Relaxed structures: GaAlAsSb

The amount of Si in GaAlAsSb was varied, by putting it in place of one As atom in cells of 36 and 16 atoms. In each cell the atoms and the lattice relaxed.

Si substituting for As in GaAlAsSb (P3m1), 11.1% Si, relaxed in PBE (GPAW):
{"group": "R3m", "cell": {"a": 12.575, "c": 20.963}, "sites": [["Al", "9b", 0.1085, 0.217, 0.3268], ["Al", "9b", 0.1102, 0.5551, 0.6606], ["Al", "9b", 0.1104, 0.5552, 0.3275], ["As", "3a", 0, 0, 0.6256], ["As", "3a", 0, 0, 0.9588], ["As", "18c", 0.0009, 0.3336, 0.2926], ["Ga", "3a", 0, 0, 0.178], ["Ga", "3a", 0, 0, 0.5057], ["Ga", "3a", 0, 0, 0.8393], ["Ga", "18c", 0.0011, 0.3334, 0.1732], ["Sb", "9b", 0.1098, 0.2197, 0.1229], ["Sb", "9b", 0.1102, 0.5551, 0.1232], ["Sb", "9b", 0.1104, 0.5552, 0.457], ["Si", "3a", 0, 0, 0.2933]]}

Si substituting for As in GaAlAsSb (P3m1), 25% Si, relaxed in PBE (GPAW):
16
Lattice="-4.1762 -0.001 -7.0287 4.1762 -0.001 -7.0287 -4.1762 -7.2254 -0.0011" pbc="T T T"
Sb -2.123 -6.03 -11.488
Sb 0 -2.386 -11.489
Ga -2.074 -3.618 -10.383
Ga 0 -0.002 -10.271
As -2.07 -3.619 -7.887
Si 0 -0.007 -7.862
Al -6.221 -6.046 -7.183
Al -2.132 -6.046 -7.183
Al -4.176 -2.411 -7.186
Al 0 -2.362 -7.162
Sb -2.053 -6.029 -4.46
Sb 0 -2.425 -4.432
Ga -4.176 -7.21 -3.375
Ga -2.102 -3.617 -3.354
As -4.176 -7.209 -0.873
As -2.106 -3.618 -0.858
